MgAlGaSe4 (P2)

This crystal was built from MgAl2Se4 (P-42m) by making a 2 + 2 superlattice of Al and Ga (100) planes.

Method
Structure relaxed by HSE06 in the program VASP. Also run on that structure: SCAN (VASP). Relaxed separately: r2SCAN (VASP) and the machine-learned potential PET-OMAD-S.

Computing times, on virtual CPUs of a shared Intel Xeon server
Method | k-points | One run
HSE06 (VASP) | 3×3×2 | 7 min on 12 CPUs
r2SCAN (VASP) | 5×5×3 | 4.1 min on 2 CPUs
SCAN (VASP) | 5×5×3 | 7.3 min on 2 CPUs
TM (VASP) | 5×5×3 | 8.5 min on 1 CPU
HSEsol (VASP) | 3×3×2 | 2.8 min on 16 CPUs
PET-OMAD-S | n/a | under 1 s on 1 CPU
One run is the wall time to compute the 14-atom cell from scratch, at fixed geometry with those k-points, plus any analysis of its bands, orbitals and charges, which differs between methods. Semilocal runs correct the energies, forces and stresses of HSE06 (VASP) for a coarse k-mesh, and a single run's time leaves them out.

The HSE06 k-mesh is coarse, which can put its gap about 0.05 eV off.

Properties
Band gap (eV): HSE06 gives 2.60, r2SCAN gives 2.11, SCAN gives 2.04
Formation energy (eV/atom): HSE06 gives −1.018, r2SCAN gives −1.035, PET-OMAD-S gives −0.839
Volume per atom (Å³): HSE06 gives 25.36, r2SCAN gives 25.29, PET-OMAD-S gives 24.80
Bulk modulus (GPa): PET-OMAD-S gives 40
Harmonic-mean electron mass (m_e): HSE06 gives 0.203, r2SCAN gives 0.214, SCAN gives 0.210

In HSE06 the gap is indirect; the conduction edge is mainly Se s and Ga s.

Stability
At 0 K, PET-OMAD-S finds no imaginary vibration in a supercell of 56 atoms.

Structure
data_MgAlGaSe4
_symmetry_space_group_name_H-M 'P2'
_symmetry_Int_Tables_number 3
_cell_length_a 5.47
_cell_length_b 10.937
_cell_length_c 5.935
_cell_angle_alpha 90
_cell_angle_beta 90
_cell_angle_gamma 90
loop_
_atom_site_label
_atom_site_fract_x
_atom_site_fract_y
_atom_site_fract_z
Mg1 0 0.0006 0
Mg2 0 0.4995 0
Ga1 0.5 0.0007 0.5
Al1 0.5 0.4993 0.5
Ga2 0 0.7496 0.5
Al2 0 0.2504 0.5
Se1 0.2696 0.6321 0.2558
Se2 0.2649 0.1351 0.2559
Se3 0.7317 0.866 0.2538
Se4 0.7338 0.3667 0.2581

Mg has 4 Se at 2.56 to 2.57 Å; Al has 4 Se at 2.41 Å; Ga has 4 Se at 2.43 Å.